Relaxed structures: FePt3

A uniaxial stress strained FePt3 along [111]. Positive strain is tensile. The atoms and the rest of the lattice relaxed, so that the only stress is the imposed one.

FePt3 (Pm-3m), spin-polarized, not the ground state, relaxed in r2SCAN (VASP):
{"group": "Pm-3m", "cell": {"a": 3.891}, "sites": [["Fe", "1a", 0, 0, 0], ["Pt", "3c", 0, 0.5, 0.5]]}

FePt3 (Pm-3m), spin-polarized, not the ground state, relaxed in mBEEF (VASP):
{"group": "Pm-3m", "cell": {"a": 3.839}, "sites": [["Fe", "1a", 0, 0, 0], ["Pt", "3c", 0, 0.5, 0.5]]}

FePt3 (Pm-3m), -0.8% uniaxial strain along [111], spin-polarized, not the ground state, relaxed in r2SCAN (VASP):
{"group": "R-3m", "cell": {"a": 5.516, "c": 6.684}, "sites": [["Fe", "3a", 0, 0, 0], ["Pt", "9e", 0, 0.5, 0]]}

FePt3 (Pm-3m), -0.8% uniaxial strain along [111], spin-polarized, not the ground state, relaxed in PBEsol (VASP):
{"group": "R-3m", "cell": {"a": 5.467, "c": 6.626}, "sites": [["Fe", "3a", 0, 0, 0], ["Pt", "9e", 0, 0.5, 0]]}

FePt3 (Pm-3m), -0.8% uniaxial strain along [111], spin-polarized, not the ground state, relaxed in mBEEF (VASP):
{"group": "R-3m", "cell": {"a": 5.442, "c": 6.596}, "sites": [["Fe", "3a", 0, 0, 0], ["Pt", "9e", 0, 0.5, 0]]}

FePt3 (Pm-3m), +0.8% uniaxial strain along [111], spin-polarized, not the ground state, relaxed in r2SCAN (VASP):
{"group": "R-3m", "cell": {"a": 5.49, "c": 6.792}, "sites": [["Fe", "3a", 0, 0, 0], ["Pt", "9e", 0, 0.5, 0]]}

FePt3 (Pm-3m), +0.8% uniaxial strain along [111], spin-polarized, not the ground state, relaxed in PBEsol (VASP):
{"group": "R-3m", "cell": {"a": 5.441, "c": 6.733}, "sites": [["Fe", "3a", 0, 0, 0], ["Pt", "9e", 0, 0.5, 0]]}

FePt3 (Pm-3m), +0.8% uniaxial strain along [111], spin-polarized, not the ground state, relaxed in mBEEF (VASP):
{"group": "R-3m", "cell": {"a": 5.416, "c": 6.702}, "sites": [["Fe", "3a", 0, 0, 0], ["Pt", "9e", 0, 0.5, 0]]}

FePt3 (Pm-3m), +1.6% uniaxial strain along [111], spin-polarized, not the ground state, relaxed in r2SCAN (VASP):
{"group": "R-3m", "cell": {"a": 5.477, "c": 6.846}, "sites": [["Fe", "3a", 0, 0, 0], ["Pt", "9e", 0, 0.5, 0]]}

FePt3 (Pm-3m), +1.6% uniaxial strain along [111], spin-polarized, not the ground state, relaxed in PBEsol (VASP):
{"group": "R-3m", "cell": {"a": 5.429, "c": 6.786}, "sites": [["Fe", "3a", 0, 0, 0], ["Pt", "9e", 0, 0.5, 0]]}

FePt3 (Pm-3m), +1.6% uniaxial strain along [111], spin-polarized, not the ground state, relaxed in mBEEF (VASP):
{"group": "R-3m", "cell": {"a": 5.404, "c": 6.755}, "sites": [["Fe", "3a", 0, 0, 0], ["Pt", "9e", 0, 0.5, 0]]}

FePt3 (Pm-3m), +1.6% uniaxial strain along [111], other dimensions held, spin-polarized, not the ground state, relaxed in r2SCAN (VASP):
{"group": "R-3m", "cell": {"a": 5.502, "c": 6.846}, "sites": [["Fe", "3a", 0, 0, 0], ["Pt", "9e", 0, 0.5, 0]]}

FePt3 (Pm-3m), +1.6% uniaxial strain along [111], other dimensions held, spin-polarized, not the ground state, relaxed in PBEsol (VASP):
{"group": "R-3m", "cell": {"a": 5.454, "c": 6.786}, "sites": [["Fe", "3a", 0, 0, 0], ["Pt", "9e", 0, 0.5, 0]]}

FePt3 (Pm-3m), +1.6% uniaxial strain along [111], other dimensions held, spin-polarized, not the ground state, relaxed in mBEEF (VASP):
{"group": "R-3m", "cell": {"a": 5.429, "c": 6.755}, "sites": [["Fe", "3a", 0, 0, 0], ["Pt", "9e", 0, 0.5, 0]]}
